Relaxed structures: GaAlP2

The Al and Ga atoms of GaAlP2 were arranged in different patterns on the sites that they share. All patterns used one cell of 16 atoms with 8 of these sites, and the atoms and the lattice relaxed.

GaAlP2 (R3m), R3m order with 25% unlike pairs, relaxed in PBE (VASP):
{"group": "R3m", "cell": {"a": 3.893, "c": 76.258}, "sites": [["Al", "3a", 0, 0, 0.375], ["Al", "3a", 0, 0, 0.75], ["Al", "3a", 0, 0, 0.875], ["Al", "3a", 0, 0, 0], ["Ga", "3a", 0, 0, 0.125], ["Ga", "3a", 0, 0, 0.25], ["Ga", "3a", 0, 0, 0.5], ["Ga", "3a", 0, 0, 0.625], ["P", "3a", 0, 0, 0.0313], ["P", "3a", 0, 0, 0.1562], ["P", "3a", 0, 0, 0.2812], ["P", "3a", 0, 0, 0.4063], ["P", "3a", 0, 0, 0.5313], ["P", "3a", 0, 0, 0.6563], ["P", "3a", 0, 0, 0.7812], ["P", "3a", 0, 0, 0.9062]]}

GaAlP2 (R3m), R3m order with 50% unlike pairs, relaxed in PBE (VASP):
{"group": "R3m", "cell": {"a": 3.894, "c": 19.066}, "sites": [["Al", "3a", 0, 0, 0.0002], ["Ga", "3a", 0, 0, 0.5], ["P", "3a", 0, 0, 0.3747], ["P", "3a", 0, 0, 0.8753]]}

GaAlP2 (R3m), R3m order with 38% unlike pairs, relaxed in PBE (VASP):
{"group": "R3m", "cell": {"a": 3.894, "c": 76.26}, "sites": [["Al", "3a", 0, 0, 0.5], ["Al", "3a", 0, 0, 0.7499], ["Al", "3a", 0, 0, 0.875], ["Al", "3a", 0, 0, 0.9999], ["Ga", "3a", 0, 0, 0.125], ["Ga", "3a", 0, 0, 0.25], ["Ga", "3a", 0, 0, 0.375], ["Ga", "3a", 0, 0, 0.625], ["P", "3a", 0, 0, 0.0312], ["P", "3a", 0, 0, 0.1563], ["P", "3a", 0, 0, 0.2812], ["P", "3a", 0, 0, 0.4063], ["P", "3a", 0, 0, 0.5313], ["P", "3a", 0, 0, 0.6563], ["P", "3a", 0, 0, 0.7812], ["P", "3a", 0, 0, 0.9062]]}

GaAlP2 (R3m), R3m order with 12% unlike pairs, relaxed in PBE (VASP):
{"group": "R3m", "cell": {"a": 3.893, "c": 76.259}, "sites": [["Al", "3a", 0, 0, 0], ["Al", "3a", 0, 0, 0.125], ["Al", "3a", 0, 0, 0.375], ["Al", "3a", 0, 0, 0.75], ["Ga", "3a", 0, 0, 0.25], ["Ga", "3a", 0, 0, 0.5], ["Ga", "3a", 0, 0, 0.625], ["Ga", "3a", 0, 0, 0.875], ["P", "3a", 0, 0, 0.0937], ["P", "3a", 0, 0, 0.2188], ["P", "3a", 0, 0, 0.3437], ["P", "3a", 0, 0, 0.4687], ["P", "3a", 0, 0, 0.5938], ["P", "3a", 0, 0, 0.7187], ["P", "3a", 0, 0, 0.8438], ["P", "3a", 0, 0, 0.9688]]}
